Computed properties of SrAsH (P21/m)

The starting structure is a calculated one from the Alexandria database (agm003202879).

Our DFT code relaxed the cell in HSE06, with our DFT code's soft PAW datasets, plane waves to 420 eV, Gaussian smearing of 0.02 eV. That geometry also served for r2SCAN+D3(BJ)+SOC (our DFT code). A copy was also relaxed with r2SCAN (our DFT code) and the machine-learned potential PET-OMat-S.

Computing times, on virtual CPUs of a shared AMD EPYC server
Method | k-points | One run
HSE06 (our DFT code) | 6×5×4 | 30 s on 2 CPUs
HSE06 (VASP) | 4×3×3 | not given
r2SCAN (our DFT code) | 6×5×4 | 31 s on 1 CPU
r2SCAN+D3(BJ)+SOC (our DFT code) | 6×5×4 | 41 s on 1 CPU
HISS (our DFT code) | 4×3×3 | 38 s on 1 CPU
PET-OMat-S | n/a | under 1 s on 1 CPU
One run is the wall time to compute the 6-atom cell from scratch, at fixed geometry with those k-points, plus any analysis of its bands, orbitals and charges, which differs between methods. Semilocal runs correct the energies, forces and stresses of HSE06 (VASP) and HISS (our DFT code) for a coarse k-mesh, and a single run's time leaves them out.

The crystal is monoclinic (P21/m). Its primitive cell in extended XYZ format, in Å:
6
Lattice="4.375 0 0.0088 0 4.7872 0 -0.8672 0 6.4149" pbc="T T T"
H 3.674 1.197 3.928
H -0.166 3.59 2.496
As 0.508 1.197 4.88
As 3 3.59 1.543
Sr 0.835 1.197 1.628
Sr 2.673 3.59 4.796

Sr has 3 H at 2.74 to 2.76 Å.

Property | Method and value
Band gap (eV) | HSE06 gives 1.24, r2SCAN gives 0.91, r2SCAN+D3(BJ)+SOC gives 0.81
Formation energy (eV/atom) | HSE06 gives −0.812, r2SCAN gives −0.882, PET-OMat-S gives −0.720
Volume per atom (Å³) | HSE06 gives 22.40, r2SCAN gives 22.39, PET-OMat-S gives 22.58
Bulk modulus (GPa) | PET-OMat-S gives 33
Harmonic-mean electron mass (m_e) | r2SCAN gives 0.419, r2SCAN+D3(BJ)+SOC gives 0.420
Harmonic-mean hole mass (m_e) | r2SCAN gives 0.29, r2SCAN+D3(BJ)+SOC gives 0.28
Shear modulus (GPa) | PET-OMat-S gives 19

In HSE06 the gap is indirect; the valence edge is mainly As p. PBEsol in our DFT code disagrees on the band gap, giving 0.34 eV. Local-orbital PBEsol in the program CP2K disagrees on the band gap, giving 0.39 eV.

At 0 K, PBEsol in our DFT code finds no imaginary vibration at the zone centre.